Relaxed structures: Pb2SSe

Hydrostatic pressure was applied to Pb2SSe. The atoms and the lattice relaxed at each pressure.

Pb2SSe (I41/amd), relaxed in AM05 (VASP):
{"group": "I4_1/amd", "origin": 2, "cell": {"a": 6.017, "c": 12.027}, "sites": [["Pb", "8e", 0, 0.25, 0.119], ["S", "4a", 0, 0.25, 0.875], ["Se", "4b", 0, 0.25, 0.375]]}

Pb2SSe (I41/amd), relaxed in r2SCAN-L (VASP):
{"group": "I4_1/amd", "origin": 2, "cell": {"a": 6.092, "c": 12.173}, "sites": [["Pb", "8e", 0, 0.25, 0.1186], ["S", "4a", 0, 0.25, 0.875], ["Se", "4b", 0, 0.25, 0.375]]}

Pb2SSe (I41/amd), relaxed in LDA (SIESTA):
{"group": "I4_1/amd", "origin": 2, "cell": {"a": 5.977, "c": 11.949}, "sites": [["Pb", "8e", 0, 0.25, 0.1189], ["S", "4a", 0, 0.25, 0.875], ["Se", "4b", 0, 0.25, 0.375]]}

Pb2SSe (I41/amd), at 1 GPa, relaxed in HSE06 (our DFT code):
{"group": "I4_1/amd", "origin": 2, "cell": {"a": 6.039, "c": 12.066}, "sites": [["Pb", "8e", 0, 0.25, 0.119], ["S", "4a", 0, 0.25, 0.875], ["Se", "4b", 0, 0.25, 0.375]]}

Pb2SSe (I41/amd), at 1 GPa, relaxed in PBEsol (our DFT code):
{"group": "I4_1/amd", "origin": 2, "cell": {"a": 5.973, "c": 11.94}, "sites": [["Pb", "8e", 0, 0.25, 0.1191], ["S", "4a", 0, 0.25, 0.875], ["Se", "4b", 0, 0.25, 0.375]]}

Pb2SSe (I41/amd), at 1 GPa, relaxed in r2SCAN (our DFT code):
{"group": "I4_1/amd", "origin": 2, "cell": {"a": 6.045, "c": 12.081}, "sites": [["Pb", "8e", 0, 0.25, 0.119], ["S", "4a", 0, 0.25, 0.875], ["Se", "4b", 0, 0.25, 0.375]]}

Pb2SSe (I41/amd), at 1 GPa, relaxed in r2SCAN+rVV10 (our DFT code):
{"group": "I4_1/amd", "origin": 2, "cell": {"a": 6.013, "c": 12.016}, "sites": [["Pb", "8e", 0, 0.25, 0.1192], ["S", "4a", 0, 0.25, 0.875], ["Se", "4b", 0, 0.25, 0.375]]}

Pb2SSe (I41/amd), at 1 GPa, relaxed in r2SCAN-L (VASP):
{"group": "I4_1/amd", "origin": 2, "cell": {"a": 6.055, "c": 12.1}, "sites": [["Pb", "8e", 0, 0.25, 0.1187], ["S", "4a", 0, 0.25, 0.875], ["Se", "4b", 0, 0.25, 0.375]]}

Pb2SSe (I41/amd), at 1 GPa, relaxed in LDA (SIESTA):
{"group": "I4_1/amd", "origin": 2, "cell": {"a": 5.946, "c": 11.887}, "sites": [["Pb", "8e", 0, 0.25, 0.1189], ["S", "4a", 0, 0.25, 0.875], ["Se", "4b", 0, 0.25, 0.375]]}

Pb2SSe (I41/amd), at 2 GPa, relaxed in HSE06 (our DFT code):
{"group": "I4_1/amd", "origin": 2, "cell": {"a": 6.006, "c": 12.0}, "sites": [["Pb", "8e", 0, 0.25, 0.1191], ["S", "4a", 0, 0.25, 0.875], ["Se", "4b", 0, 0.25, 0.375]]}

Pb2SSe (I41/amd), at 2 GPa, relaxed in PBEsol (our DFT code):
{"group": "I4_1/amd", "origin": 2, "cell": {"a": 5.941, "c": 11.876}, "sites": [["Pb", "8e", 0, 0.25, 0.1192], ["S", "4a", 0, 0.25, 0.875], ["Se", "4b", 0, 0.25, 0.375]]}

Pb2SSe (I41/amd), at 2 GPa, relaxed in r2SCAN+rVV10 (our DFT code):
{"group": "I4_1/amd", "origin": 2, "cell": {"a": 5.981, "c": 11.953}, "sites": [["Pb", "8e", 0, 0.25, 0.1192], ["S", "4a", 0, 0.25, 0.875], ["Se", "4b", 0, 0.25, 0.375]]}

Pb2SSe (I41/amd), at 2 GPa, relaxed in r2SCAN-L (VASP):
{"group": "I4_1/amd", "origin": 2, "cell": {"a": 6.022, "c": 12.032}, "sites": [["Pb", "8e", 0, 0.25, 0.1188], ["S", "4a", 0, 0.25, 0.875], ["Se", "4b", 0, 0.25, 0.375]]}

Pb2SSe (I41/amd), at 2 GPa, relaxed in LDA (SIESTA):
{"group": "I4_1/amd", "origin": 2, "cell": {"a": 5.917, "c": 11.829}, "sites": [["Pb", "8e", 0, 0.25, 0.119], ["S", "4a", 0, 0.25, 0.875], ["Se", "4b", 0, 0.25, 0.375]]}

Pb2SSe (I41/amd), at 3 GPa, relaxed in HSE06 (our DFT code):
{"group": "I4_1/amd", "origin": 2, "cell": {"a": 5.974, "c": 11.938}, "sites": [["Pb", "8e", 0, 0.25, 0.1191], ["S", "4a", 0, 0.25, 0.875], ["Se", "4b", 0, 0.25, 0.375]]}

Pb2SSe (I41/amd), at 3 GPa, relaxed in PBEsol (our DFT code):
{"group": "I4_1/amd", "origin": 2, "cell": {"a": 5.912, "c": 11.819}, "sites": [["Pb", "8e", 0, 0.25, 0.1193], ["S", "4a", 0, 0.25, 0.875], ["Se", "4b", 0, 0.25, 0.375]]}

Pb2SSe (I41/amd), at 3 GPa, relaxed in r2SCAN (our DFT code):
{"group": "I4_1/amd", "origin": 2, "cell": {"a": 5.981, "c": 11.953}, "sites": [["Pb", "8e", 0, 0.25, 0.1192], ["S", "4a", 0, 0.25, 0.875], ["Se", "4b", 0, 0.25, 0.375]]}

Pb2SSe (I41/amd), at 3 GPa, relaxed in AM05 (VASP):
{"group": "I4_1/amd", "origin": 2, "cell": {"a": 5.921, "c": 11.836}, "sites": [["Pb", "8e", 0, 0.25, 0.1193], ["S", "4a", 0, 0.25, 0.875], ["Se", "4b", 0, 0.25, 0.375]]}

Pb2SSe (I41/amd), at 3 GPa, relaxed in r2SCAN+rVV10 (our DFT code):
{"group": "I4_1/amd", "origin": 2, "cell": {"a": 5.952, "c": 11.895}, "sites": [["Pb", "8e", 0, 0.25, 0.1193], ["S", "4a", 0, 0.25, 0.875], ["Se", "4b", 0, 0.25, 0.375]]}

Pb2SSe (I41/amd), at 3 GPa, relaxed in r2SCAN-L (VASP):
{"group": "I4_1/amd", "origin": 2, "cell": {"a": 5.99, "c": 11.97}, "sites": [["Pb", "8e", 0, 0.25, 0.1189], ["S", "4a", 0, 0.25, 0.875], ["Se", "4b", 0, 0.25, 0.375]]}

Pb2SSe (I41/amd), at 3 GPa, relaxed in LDA (SIESTA):
{"group": "I4_1/amd", "origin": 2, "cell": {"a": 5.89, "c": 11.775}, "sites": [["Pb", "8e", 0, 0.25, 0.1191], ["S", "4a", 0, 0.25, 0.875], ["Se", "4b", 0, 0.25, 0.375]]}
